Relaxed structures: PdIn

A uniaxial stress strained PdIn along [111]. Positive strain is tensile. The atoms and the rest of the lattice relaxed, so that the only stress is the imposed one.

PdIn (Pm-3m), relaxed in SOGGA (VASP):
{"group": "Pm-3m", "cell": {"a": 3.235}, "sites": [["In", "1b", 0.5, 0.5, 0.5], ["Pd", "1a", 0, 0, 0]]}

PdIn (Pm-3m), relaxed in LDA+SOC (our DFT code):
{"group": "Pm-3m", "cell": {"a": 3.213}, "sites": [["In", "1b", 0.5, 0.5, 0.5], ["Pd", "1a", 0, 0, 0]]}

PdIn (Pm-3m), +0.75% uniaxial strain along [111], relaxed in r2SCAN (our DFT code):
{"group": "R-3m", "cell": {"a": 4.608, "c": 5.7}, "sites": [["In", "3b", 0, 0, 0.5], ["Pd", "3a", 0, 0, 0]]}

PdIn (Pm-3m), +0.75% uniaxial strain along [111], relaxed in PBEsol (VASP):
{"group": "R-3m", "cell": {"a": 4.582, "c": 5.668}, "sites": [["In", "3b", 0, 0, 0.5], ["Pd", "3a", 0, 0, 0]]}

PdIn (Pm-3m), +0.75% uniaxial strain along [111], relaxed in SOGGA (VASP):
{"group": "R-3m", "cell": {"a": 4.564, "c": 5.645}, "sites": [["In", "3b", 0, 0, 0.5], ["Pd", "3a", 0, 0, 0]]}

PdIn (Pm-3m), +0.75% uniaxial strain along [111], relaxed in LDA+SOC (our DFT code):
{"group": "R-3m", "cell": {"a": 4.532, "c": 5.607}, "sites": [["In", "3b", 0, 0, 0.5], ["Pd", "3a", 0, 0, 0]]}

PdIn (Pm-3m), +0.75% uniaxial strain along [111], relaxed in LAK (VASP):
{"group": "R-3m", "cell": {"a": 4.724, "c": 5.843}, "sites": [["In", "3b", 0, 0, 0.5], ["Pd", "3a", 0, 0, 0]]}

PdIn (Pm-3m), +0.75% uniaxial strain along [111], relaxed in HSE06 (our DFT code):
{"group": "R-3m", "cell": {"a": 4.616, "c": 5.707}, "sites": [["In", "3b", 0, 0, 0.5], ["Pd", "3a", 0, 0, 0]]}

PdIn (Pm-3m), +1.5% uniaxial strain along [111], relaxed in r2SCAN (our DFT code):
{"group": "R-3m", "cell": {"a": 4.598, "c": 5.743}, "sites": [["In", "3b", 0, 0, 0.5], ["Pd", "3a", 0, 0, 0]]}

PdIn (Pm-3m), +1.5% uniaxial strain along [111], relaxed in PBEsol (VASP):
{"group": "R-3m", "cell": {"a": 4.572, "c": 5.71}, "sites": [["In", "3b", 0, 0, 0.5], ["Pd", "3a", 0, 0, 0]]}

PdIn (Pm-3m), +1.5% uniaxial strain along [111], relaxed in SOGGA (VASP):
{"group": "R-3m", "cell": {"a": 4.554, "c": 5.687}, "sites": [["In", "3b", 0, 0, 0.5], ["Pd", "3a", 0, 0, 0]]}

PdIn (Pm-3m), +1.5% uniaxial strain along [111], relaxed in LDA+SOC (our DFT code):
{"group": "R-3m", "cell": {"a": 4.522, "c": 5.648}, "sites": [["In", "3b", 0, 0, 0.5], ["Pd", "3a", 0, 0, 0]]}

PdIn (Pm-3m), +1.5% uniaxial strain along [111], relaxed in LAK (VASP):
{"group": "R-3m", "cell": {"a": 4.714, "c": 5.886}, "sites": [["In", "3b", 0, 0, 0.5], ["Pd", "3a", 0, 0, 0]]}

PdIn (Pm-3m), +1.5% uniaxial strain along [111], relaxed in HSE06 (our DFT code):
{"group": "R-3m", "cell": {"a": 4.606, "c": 5.75}, "sites": [["In", "3b", 0, 0, 0.5], ["Pd", "3a", 0, 0, 0]]}

PdIn (Pm-3m), +2.25% uniaxial strain along [111], relaxed in r2SCAN (our DFT code):
{"group": "R-3m", "cell": {"a": 4.588, "c": 5.785}, "sites": [["In", "3b", 0, 0, 0.5], ["Pd", "3a", 0, 0, 0]]}

PdIn (Pm-3m), +2.25% uniaxial strain along [111], relaxed in PBEsol (VASP):
{"group": "R-3m", "cell": {"a": 4.563, "c": 5.753}, "sites": [["In", "3b", 0, 0, 0.5], ["Pd", "3a", 0, 0, 0]]}

PdIn (Pm-3m), +2.25% uniaxial strain along [111], relaxed in SOGGA (VASP):
{"group": "R-3m", "cell": {"a": 4.545, "c": 5.729}, "sites": [["In", "3b", 0, 0, 0.5], ["Pd", "3a", 0, 0, 0]]}

PdIn (Pm-3m), +2.25% uniaxial strain along [111], relaxed in LDA+SOC (our DFT code):
{"group": "R-3m", "cell": {"a": 4.512, "c": 5.69}, "sites": [["In", "3b", 0, 0, 0.5], ["Pd", "3a", 0, 0, 0]]}

PdIn (Pm-3m), +2.25% uniaxial strain along [111], relaxed in LAK (VASP):
{"group": "R-3m", "cell": {"a": 4.704, "c": 5.93}, "sites": [["In", "3b", 0, 0, 0.5], ["Pd", "3a", 0, 0, 0]]}

PdIn (Pm-3m), +2.25% uniaxial strain along [111], relaxed in HSE06 (our DFT code):
{"group": "R-3m", "cell": {"a": 4.594, "c": 5.792}, "sites": [["In", "3b", 0, 0, 0.5], ["Pd", "3a", 0, 0, 0]]}

PdIn (Pm-3m), +2.25% uniaxial strain along [111], other dimensions held, relaxed in r2SCAN (our DFT code):
{"group": "R-3m", "cell": {"a": 4.62, "c": 5.785}, "sites": [["In", "3b", 0, 0, 0.5], ["Pd", "3a", 0, 0, 0]]}

PdIn (Pm-3m), +2.25% uniaxial strain along [111], other dimensions held, relaxed in PBEsol (VASP):
{"group": "R-3m", "cell": {"a": 4.594, "c": 5.753}, "sites": [["In", "3b", 0, 0, 0.5], ["Pd", "3a", 0, 0, 0]]}

PdIn (Pm-3m), +2.25% uniaxial strain along [111], other dimensions held, relaxed in SOGGA (VASP):
{"group": "R-3m", "cell": {"a": 4.575, "c": 5.729}, "sites": [["In", "3b", 0, 0, 0.5], ["Pd", "3a", 0, 0, 0]]}

PdIn (Pm-3m), +2.25% uniaxial strain along [111], other dimensions held, relaxed in LDA+SOC (our DFT code):
{"group": "R-3m", "cell": {"a": 4.544, "c": 5.69}, "sites": [["In", "3b", 0, 0, 0.5], ["Pd", "3a", 0, 0, 0]]}

PdIn (Pm-3m), +2.25% uniaxial strain along [111], other dimensions held, relaxed in LAK (VASP):
{"group": "R-3m", "cell": {"a": 4.735, "c": 5.93}, "sites": [["In", "3b", 0, 0, 0.5], ["Pd", "3a", 0, 0, 0]]}

PdIn (Pm-3m), +2.25% uniaxial strain along [111], other dimensions held, relaxed in HSE06 (our DFT code):
{"group": "R-3m", "cell": {"a": 4.625, "c": 5.792}, "sites": [["In", "3b", 0, 0, 0.5], ["Pd", "3a", 0, 0, 0]]}
